Relaxed structures: PuPt2

In PuPt2, one Pt atom in 16 was replaced by Zn or Au. All runs used one cell of 24 atoms, in which the atoms and the lattice relaxed.

PuPt2 (Fd-3m), spin-polarized, relaxed in PBEsol (our DFT code):
{"group": "Fd-3m", "origin": 2, "cell": {"a": 7.601}, "sites": [["Pt", "16c", 0, 0, 0], ["Pu", "8b", 0.125, 0.125, 0.625]]}

PuPt2 (Fd-3m), spin-polarized, relaxed in r2SCAN (our DFT code):
{"group": "Fd-3m", "origin": 2, "cell": {"a": 7.702}, "sites": [["Pt", "16c", 0, 0, 0], ["Pu", "8b", 0.125, 0.125, 0.625]]}

Zn substituting for Pt in PuPt2 (Fd-3m), 1 in 16, spin-polarized, relaxed in PBEsol (our DFT code):
{"group": "R-3m", "cell": {"a": 10.797, "c": 13.012}, "sites": [["Pt", "9e", 0, 0.5, 0], ["Pt", "18g", 0, 0.25, 0.5], ["Pt", "18h", 0.0838, 0.1676, 0.1598], ["Pu", "6c", 0, 0, 0.374], ["Pu", "18h", 0.0061, 0.5031, 0.3767], ["Zn", "3a", 0, 0, 0]]}

Au substituting for Pt in PuPt2 (Fd-3m), 1 in 16, spin-polarized, relaxed in PBEsol (our DFT code):
{"group": "R-3m", "cell": {"a": 10.784, "c": 13.166}, "sites": [["Au", "3a", 0, 0, 0], ["Pt", "9e", 0, 0.5, 0], ["Pt", "18g", 0, 0.2502, 0.5], ["Pt", "18h", 0.0836, 0.1672, 0.1679], ["Pu", "6c", 0, 0, 0.3761], ["Pu", "18h", 0.0036, 0.5018, 0.3754]]}

Au substituting for Pt in PuPt2 (Fd-3m), 1 in 16, spin-polarized, relaxed in r2SCAN (VASP) (doubtful: the cells may be in different spin or electronic states, so their differences needn't come from the stated change):
{"group": "R-3m", "cell": {"a": 10.933, "c": 13.326}, "sites": [["Au", "3a", 0, 0, 0], ["Pt", "9e", 0, 0.5, 0], ["Pt", "18g", 0, 0.2499, 0.5], ["Pt", "18h", 0.0839, 0.1678, 0.1678], ["Pu", "6c", 0, 0, 0.3727], ["Pu", "18h", 0.0025, 0.5013, 0.3754]]}
